Relaxed structures: In3N2P

A uniaxial stress strained In3N2P along [11-20]. Positive strain is tensile. Indices refer to the conventional cell of the ordered crystal (P3m1). The atoms and the rest of the lattice relaxed, so that the only stress is the imposed one.

In3N2P (P3m1), relaxed in r2SCAN+D4:
{"group": "P3m1", "cell": {"a": 3.724, "c": 18.375}, "sites": [["In", "1a", 0, 0, 0.1326], ["In", "1a", 0, 0, 0.535], ["In", "1a", 0, 0, 0.8344], ["In", "1c", "2/3", "1/3", 0.3359], ["In", "1c", "2/3", "1/3", 0.6853], ["In", "1c", "2/3", "1/3", 0.983], ["N", "1a", 0, 0, 0.6524], ["N", "1a", 0, 0, 0.9526], ["N", "1c", "2/3", "1/3", 0.1013], ["N", "1c", "2/3", "1/3", 0.803], ["P", "1a", 0, 0, 0.2727], ["P", "1c", "2/3", "1/3", 0.4719]]}

In3N2P (P3m1), relaxed in HISS:
{"group": "P3m1", "cell": {"a": 3.704, "c": 18.222}, "sites": [["In", "1a", 0, 0, 0.1338], ["In", "1a", 0, 0, 0.5343], ["In", "1a", 0, 0, 0.8343], ["In", "1c", "2/3", "1/3", 0.3354], ["In", "1c", "2/3", "1/3", 0.6849], ["In", "1c", "2/3", "1/3", 0.9835], ["N", "1a", 0, 0, 0.6523], ["N", "1a", 0, 0, 0.9521], ["N", "1c", "2/3", "1/3", 0.1013], ["N", "1c", "2/3", "1/3", 0.8024], ["P", "1a", 0, 0, 0.2734], ["P", "1c", "2/3", "1/3", 0.4724]]}

In3N2P (P3m1), +1% uniaxial strain along [11-20], relaxed in r2SCAN:
{"group": "Cm", "cell": {"a": 6.447, "b": 3.774, "c": 18.379, "beta": 90.02}, "sites": [["In", "2a", 0.0002, 0, 0.1657], ["In", "2a", 0.0014, 0, 0.4652], ["In", "2a", 0.1657, 0.5, 0.0172], ["In", "2a", 0.166, 0.5, 0.3149], ["In", "2a", 0.1671, 0.5, 0.6644], ["In", "2a", 0.4994, 0.5, 0.8676], ["N", "2a", 0.0007, 0, 0.0473], ["N", "2a", 0.0009, 0, 0.3475], ["N", "2a", 0.1647, 0.5, 0.8987], ["N", "2a", 0.1653, 0.5, 0.197], ["P", "2a", 0.003, 0, 0.7269], ["P", "2a", 0.1656, 0.5, 0.5278]]}

In3N2P (P3m1), +1% uniaxial strain along [11-20], relaxed in PBEsol:
{"group": "Cm", "cell": {"a": 6.413, "b": 3.753, "c": 18.372, "beta": 90.03}, "sites": [["In", "2a", 0.0001, 0, 0.1655], ["In", "2a", 0.0013, 0, 0.4648], ["In", "2a", 0.1656, 0.5, 0.0171], ["In", "2a", 0.166, 0.5, 0.3148], ["In", "2a", 0.1675, 0.5, 0.6641], ["In", "2a", 0.4992, 0.5, 0.8676], ["N", "2a", 0.0007, 0, 0.0473], ["N", "2a", 0.0009, 0, 0.3476], ["N", "2a", 0.1645, 0.5, 0.8986], ["N", "2a", 0.1652, 0.5, 0.197], ["P", "2a", 0.0034, 0, 0.7274], ["P", "2a", 0.1656, 0.5, 0.5282]]}

In3N2P (P3m1), +1% uniaxial strain along [11-20], relaxed in r2SCAN+D4:
{"group": "Cm", "cell": {"a": 6.426, "b": 3.762, "c": 18.329, "beta": 90.03}, "sites": [["In", "2a", 0.0002, 0, 0.1657], ["In", "2a", 0.0014, 0, 0.4651], ["In", "2a", 0.1656, 0.5, 0.0172], ["In", "2a", 0.166, 0.5, 0.3148], ["In", "2a", 0.1673, 0.5, 0.6644], ["In", "2a", 0.4993, 0.5, 0.8677], ["N", "2a", 0.0007, 0, 0.0473], ["N", "2a", 0.0009, 0, 0.3473], ["N", "2a", 0.1646, 0.5, 0.8987], ["N", "2a", 0.1652, 0.5, 0.1968], ["P", "2a", 0.0033, 0, 0.7272], ["P", "2a", 0.1656, 0.5, 0.5279]]}

In3N2P (P3m1), +1% uniaxial strain along [11-20], relaxed in HSE06:
{"group": "Cm", "cell": {"a": 6.434, "b": 3.765, "c": 18.333, "beta": 90.02}, "sites": [["In", "2a", 0.0001, 0, 0.1657], ["In", "2a", 0.0013, 0, 0.4654], ["In", "2a", 0.1658, 0.5, 0.0169], ["In", "2a", 0.1661, 0.5, 0.315], ["In", "2a", 0.1671, 0.5, 0.6645], ["In", "2a", 0.4993, 0.5, 0.8671], ["N", "2a", 0.0007, 0, 0.0476], ["N", "2a", 0.0009, 0, 0.3475], ["N", "2a", 0.1648, 0.5, 0.8987], ["N", "2a", 0.1653, 0.5, 0.1973], ["P", "2a", 0.0031, 0, 0.7267], ["P", "2a", 0.1655, 0.5, 0.5275]]}

In3N2P (P3m1), +1% uniaxial strain along [11-20], relaxed in HISS:
{"group": "Cm", "cell": {"a": 6.394, "b": 3.74, "c": 18.177, "beta": 90.02}, "sites": [["In", "2a", 0.0001, 0, 0.1658], ["In", "2a", 0.0012, 0, 0.4659], ["In", "2a", 0.1658, 0.5, 0.0167], ["In", "2a", 0.166, 0.5, 0.3152], ["In", "2a", 0.1673, 0.5, 0.6649], ["In", "2a", 0.4994, 0.5, 0.8664], ["N", "2a", 0.0006, 0, 0.0478], ["N", "2a", 0.0008, 0, 0.3475], ["N", "2a", 0.1649, 0.5, 0.8987], ["N", "2a", 0.1653, 0.5, 0.1974], ["P", "2a", 0.003, 0, 0.7264], ["P", "2a", 0.1656, 0.5, 0.5273]]}

In3N2P (P3m1), +2% uniaxial strain along [11-20], relaxed in r2SCAN:
{"group": "Cm", "cell": {"a": 6.425, "b": 3.811, "c": 18.331, "beta": 90.05}, "sites": [["In", "2a", 0.0003, 0, 0.1658], ["In", "2a", 0.0028, 0, 0.4654], ["In", "2a", 0.1647, 0.5, 0.0174], ["In", "2a", 0.1654, 0.5, 0.315], ["In", "2a", 0.1678, 0.5, 0.6647], ["In", "2a", 0.4986, 0.5, 0.8678], ["N", "2a", 0.0013, 0, 0.0472], ["N", "2a", 0.0018, 0, 0.3472], ["N", "2a", 0.1626, 0.5, 0.8986], ["N", "2a", 0.1638, 0.5, 0.1967], ["P", "2a", 0.0063, 0, 0.7268], ["P", "2a", 0.1646, 0.5, 0.5275]]}

In3N2P (P3m1), +2% uniaxial strain along [11-20], relaxed in PBEsol:
{"group": "Cm", "cell": {"a": 6.389, "b": 3.79, "c": 18.327, "beta": 90.05}, "sites": [["In", "2a", 0.0002, 0, 0.1657], ["In", "2a", 0.0027, 0, 0.4649], ["In", "2a", 0.1646, 0.5, 0.0173], ["In", "2a", 0.1653, 0.5, 0.3149], ["In", "2a", 0.1683, 0.5, 0.6644], ["In", "2a", 0.4984, 0.5, 0.8679], ["N", "2a", 0.0014, 0, 0.0471], ["N", "2a", 0.0018, 0, 0.3473], ["N", "2a", 0.1623, 0.5, 0.8986], ["N", "2a", 0.1636, 0.5, 0.1967], ["P", "2a", 0.0069, 0, 0.7273], ["P", "2a", 0.1644, 0.5, 0.528]]}

In3N2P (P3m1), +2% uniaxial strain along [11-20], relaxed in r2SCAN+D4:
{"group": "Cm", "cell": {"a": 6.403, "b": 3.799, "c": 18.28, "beta": 90.05}, "sites": [["In", "2a", 0.0003, 0, 0.1658], ["In", "2a", 0.0028, 0, 0.4653], ["In", "2a", 0.1645, 0.5, 0.0174], ["In", "2a", 0.1653, 0.5, 0.3149], ["In", "2a", 0.168, 0.5, 0.6646], ["In", "2a", 0.4985, 0.5, 0.8679], ["N", "2a", 0.0013, 0, 0.0471], ["N", "2a", 0.0019, 0, 0.347], ["N", "2a", 0.1624, 0.5, 0.8986], ["N", "2a", 0.1637, 0.5, 0.1966], ["P", "2a", 0.0067, 0, 0.727], ["P", "2a", 0.1646, 0.5, 0.5276]]}

In3N2P (P3m1), +2% uniaxial strain along [11-20], relaxed in HSE06:
{"group": "Cm", "cell": {"a": 6.412, "b": 3.803, "c": 18.288, "beta": 90.05}, "sites": [["In", "2a", 0.0001, 0, 0.1659], ["In", "2a", 0.0026, 0, 0.4656], ["In", "2a", 0.1648, 0.5, 0.0171], ["In", "2a", 0.1655, 0.5, 0.3151], ["In", "2a", 0.1678, 0.5, 0.6648], ["In", "2a", 0.4986, 0.5, 0.8673], ["N", "2a", 0.0013, 0, 0.0475], ["N", "2a", 0.0018, 0, 0.3472], ["N", "2a", 0.1628, 0.5, 0.8987], ["N", "2a", 0.1639, 0.5, 0.197], ["P", "2a", 0.0063, 0, 0.7266], ["P", "2a", 0.1645, 0.5, 0.5273]]}

In3N2P (P3m1), +2% uniaxial strain along [11-20], relaxed in HISS:
{"group": "Cm", "cell": {"a": 6.372, "b": 3.777, "c": 18.132, "beta": 90.04}, "sites": [["In", "2a", 0.0001, 0, 0.166], ["In", "2a", 0.0026, 0, 0.4661], ["In", "2a", 0.1648, 0.5, 0.0169], ["In", "2a", 0.1654, 0.5, 0.3153], ["In", "2a", 0.168, 0.5, 0.6651], ["In", "2a", 0.4986, 0.5, 0.8666], ["N", "2a", 0.0011, 0, 0.0477], ["N", "2a", 0.0016, 0, 0.3472], ["N", "2a", 0.163, 0.5, 0.8986], ["N", "2a", 0.1639, 0.5, 0.1972], ["P", "2a", 0.0062, 0, 0.7263], ["P", "2a", 0.1647, 0.5, 0.5271]]}

In3N2P (P3m1), +3% uniaxial strain along [11-20], relaxed in r2SCAN:
{"group": "Cm", "cell": {"a": 6.402, "b": 3.848, "c": 18.281, "beta": 90.08}, "sites": [["In", "2a", 0.0003, 0, 0.166], ["In", "2a", 0.004, 0, 0.4655], ["In", "2a", 0.1637, 0.5, 0.0176], ["In", "2a", 0.1649, 0.5, 0.315], ["In", "2a", 0.1686, 0.5, 0.665], ["In", "2a", 0.4978, 0.5, 0.8681], ["N", "2a", 0.002, 0, 0.047], ["N", "2a", 0.0027, 0, 0.3469], ["N", "2a", 0.1606, 0.5, 0.8986], ["N", "2a", 0.1624, 0.5, 0.1965], ["P", "2a", 0.0097, 0, 0.7266], ["P", "2a", 0.1635, 0.5, 0.5272]]}

In3N2P (P3m1), +3% uniaxial strain along [11-20], relaxed in PBEsol:
{"group": "Cm", "cell": {"a": 6.366, "b": 3.827, "c": 18.278, "beta": 90.08}, "sites": [["In", "2a", 0.0002, 0, 0.1658], ["In", "2a", 0.004, 0, 0.465], ["In", "2a", 0.1636, 0.5, 0.0175], ["In", "2a", 0.1647, 0.5, 0.3149], ["In", "2a", 0.1692, 0.5, 0.6647], ["In", "2a", 0.4975, 0.5, 0.8681], ["N", "2a", 0.0021, 0, 0.047], ["N", "2a", 0.0028, 0, 0.347], ["N", "2a", 0.1601, 0.5, 0.8985], ["N", "2a", 0.1621, 0.5, 0.1965], ["P", "2a", 0.0105, 0, 0.7272], ["P", "2a", 0.1632, 0.5, 0.5277]]}

In3N2P (P3m1), +3% uniaxial strain along [11-20], relaxed in r2SCAN+D4:
{"group": "Cm", "cell": {"a": 6.381, "b": 3.836, "c": 18.23, "beta": 90.08}, "sites": [["In", "2a", 0.0003, 0, 0.166], ["In", "2a", 0.0041, 0, 0.4654], ["In", "2a", 0.1635, 0.5, 0.0177], ["In", "2a", 0.1647, 0.5, 0.315], ["In", "2a", 0.169, 0.5, 0.6649], ["In", "2a", 0.4977, 0.5, 0.8682], ["N", "2a", 0.0019, 0, 0.047], ["N", "2a", 0.0028, 0, 0.3467], ["N", "2a", 0.1603, 0.5, 0.8986], ["N", "2a", 0.1622, 0.5, 0.1963], ["P", "2a", 0.0102, 0, 0.7269], ["P", "2a", 0.1635, 0.5, 0.5274]]}

In3N2P (P3m1), +3% uniaxial strain along [11-20], relaxed in HSE06:
{"group": "Cm", "cell": {"a": 6.39, "b": 3.84, "c": 18.24, "beta": 90.07}, "sites": [["In", "2a", 0.0002, 0, 0.166], ["In", "2a", 0.0039, 0, 0.4657], ["In", "2a", 0.1639, 0.5, 0.0173], ["In", "2a", 0.165, 0.5, 0.3152], ["In", "2a", 0.1683, 0.5, 0.665], ["In", "2a", 0.4978, 0.5, 0.8676], ["N", "2a", 0.0019, 0, 0.0473], ["N", "2a", 0.0027, 0, 0.347], ["N", "2a", 0.1609, 0.5, 0.8986], ["N", "2a", 0.1625, 0.5, 0.1968], ["P", "2a", 0.0095, 0, 0.7264], ["P", "2a", 0.1633, 0.5, 0.527]]}

In3N2P (P3m1), +3% uniaxial strain along [11-20], relaxed in HISS:
{"group": "Cm", "cell": {"a": 6.351, "b": 3.814, "c": 18.085, "beta": 90.07}, "sites": [["In", "2a", 0.0002, 0, 0.1661], ["In", "2a", 0.0038, 0, 0.4662], ["In", "2a", 0.1639, 0.5, 0.0171], ["In", "2a", 0.1649, 0.5, 0.3154], ["In", "2a", 0.1687, 0.5, 0.6654], ["In", "2a", 0.4978, 0.5, 0.8668], ["N", "2a", 0.0017, 0, 0.0476], ["N", "2a", 0.0024, 0, 0.347], ["N", "2a", 0.1611, 0.5, 0.8986], ["N", "2a", 0.1625, 0.5, 0.197], ["P", "2a", 0.0094, 0, 0.7261], ["P", "2a", 0.1636, 0.5, 0.5268]]}

In3N2P (P3m1), +3% uniaxial strain along [11-20], other dimensions held, relaxed in r2SCAN:
{"group": "Cm", "cell": {"a": 6.471, "b": 3.848, "c": 18.426, "beta": 90.0}, "sites": [["In", "2a", 0.0003, 0, 0.8342], ["In", "2a", 0.0026, 0, 0.5344], ["In", "2a", 0.165, 0.5, 0.9827], ["In", "2a", 0.1656, 0.5, 0.685], ["In", "2a", 0.1673, 0.5, 0.3351], ["In", "2a", 0.4989, 0.5, 0.1323], ["N", "2a", 0.0016, 0, 0.9526], ["N", "2a", 0.0018, 0, 0.6526], ["N", "2a", 0.1629, 0.5, 0.1013], ["N", "2a", 0.1638, 0.5, 0.8031], ["P", "2a", 0.0061, 0, 0.2738], ["P", "2a", 0.1639, 0.5, 0.4729]]}

In3N2P (P3m1), +3% uniaxial strain along [11-20], other dimensions held, relaxed in PBEsol:
{"group": "Cm", "cell": {"a": 6.436, "b": 3.827, "c": 18.417, "beta": 90.0}, "sites": [["In", "2a", 0.0002, 0, 0.8343], ["In", "2a", 0.0027, 0, 0.5349], ["In", "2a", 0.1649, 0.5, 0.9827], ["In", "2a", 0.1655, 0.5, 0.6851], ["In", "2a", 0.1677, 0.5, 0.3355], ["In", "2a", 0.4988, 0.5, 0.1321], ["N", "2a", 0.0016, 0, 0.9528], ["N", "2a", 0.0019, 0, 0.6525], ["N", "2a", 0.1626, 0.5, 0.1013], ["N", "2a", 0.1637, 0.5, 0.8031], ["P", "2a", 0.0066, 0, 0.2733], ["P", "2a", 0.1639, 0.5, 0.4724]]}

In3N2P (P3m1), +3% uniaxial strain along [11-20], other dimensions held, relaxed in r2SCAN+D4:
{"group": "Cm", "cell": {"a": 6.451, "b": 3.836, "c": 18.374, "beta": 90.0}, "sites": [["In", "2a", 0.0003, 0, 0.8341], ["In", "2a", 0.0027, 0, 0.5345], ["In", "2a", 0.1649, 0.5, 0.9826], ["In", "2a", 0.1654, 0.5, 0.685], ["In", "2a", 0.1675, 0.5, 0.3352], ["In", "2a", 0.4989, 0.5, 0.1321], ["N", "2a", 0.0016, 0, 0.9527], ["N", "2a", 0.0018, 0, 0.6528], ["N", "2a", 0.1628, 0.5, 0.1013], ["N", "2a", 0.1637, 0.5, 0.8032], ["P", "2a", 0.0064, 0, 0.2736], ["P", "2a", 0.1639, 0.5, 0.4728]]}

In3N2P (P3m1), +3% uniaxial strain along [11-20], other dimensions held, relaxed in HSE06:
{"group": "Cm", "cell": {"a": 6.457, "b": 3.84, "c": 18.377, "beta": 90.0}, "sites": [["In", "2a", 0.0002, 0, 0.8341], ["In", "2a", 0.0025, 0, 0.5342], ["In", "2a", 0.1652, 0.5, 0.9829], ["In", "2a", 0.1657, 0.5, 0.6849], ["In", "2a", 0.1673, 0.5, 0.335], ["In", "2a", 0.4988, 0.5, 0.1327], ["N", "2a", 0.0015, 0, 0.9524], ["N", "2a", 0.0018, 0, 0.6526], ["N", "2a", 0.1631, 0.5, 0.1012], ["N", "2a", 0.1639, 0.5, 0.8028], ["P", "2a", 0.0062, 0, 0.274], ["P", "2a", 0.1639, 0.5, 0.4731]]}

In3N2P (P3m1), +3% uniaxial strain along [11-20], other dimensions held, relaxed in HISS:
{"group": "Cm", "cell": {"a": 6.414, "b": 3.814, "c": 18.224, "beta": 90.0}, "sites": [["In", "2a", 0.0002, 0, 0.834], ["In", "2a", 0.0025, 0, 0.5338], ["In", "2a", 0.1651, 0.5, 0.9831], ["In", "2a", 0.1656, 0.5, 0.6847], ["In", "2a", 0.1675, 0.5, 0.3347], ["In", "2a", 0.4988, 0.5, 0.1335], ["N", "2a", 0.0014, 0, 0.9522], ["N", "2a", 0.0016, 0, 0.6526], ["N", "2a", 0.1632, 0.5, 0.1013], ["N", "2a", 0.1639, 0.5, 0.8027], ["P", "2a", 0.0062, 0, 0.2742], ["P", "2a", 0.164, 0.5, 0.4733]]}
